Relaxed structures: In4SbP3

One point defect at a time was put into In4SbP3: In vacancy; Sb vacancy; P-on-Sb antisite. The perfect cell has 32 atoms. Its lattice was held, and the atoms relaxed.

A neutral In vacancy in In4SbP3 (P-43m), 32-atom cell, spin-polarized, relaxed in PBEsol (VASP):
{"group": "R3m", "cell": {"a": 17.085, "c": 10.463}, "sites": [["In", "9b", 0.0782, 0.1564, 0.1784], ["In", "9b", 0.1407, 0.0704, 0.8363], ["In", "9b", 0.1671, 0.3342, 0.8254], ["In", "18c", 0.0109, 0.2572, 0.5141], ["P", "9b", 0.0811, 0.1623, 0.427], ["P", "9b", 0.1641, 0.082, 0.086], ["P", "18c", 0.0911, 0.4237, 0.426], ["Sb", "3a", 0, 0, 0.5374], ["Sb", "9b", 0.1669, 0.3337, 0.0915]]}

A neutral Sb vacancy in In4SbP3 (P-43m), 32-atom cell, relaxed in PBEsol (VASP):
{"group": "I-43m", "cell": {"a": 12.081}, "sites": [["In", "8c", 0.1125, 0.1125, 0.8875], ["In", "24g", 0.131, 0.3661, 0.6339], ["P", "24g", 0.0007, 0.2448, 0.2448], ["Sb", "6b", 0, 0, 0.5]]}

A neutral P-on-Sb antisite in In4SbP3 (P-43m), 32-atom cell, relaxed in PBEsol (VASP):
{"group": "I-43m", "cell": {"a": 12.081}, "sites": [["In", "8c", 0.1221, 0.1221, 0.8779], ["In", "24g", 0.1307, 0.3675, 0.6325], ["P", "2a", 0, 0, 0], ["P", "24g", 0.0002, 0.2472, 0.2472], ["Sb", "6b", 0, 0, 0.5]]}
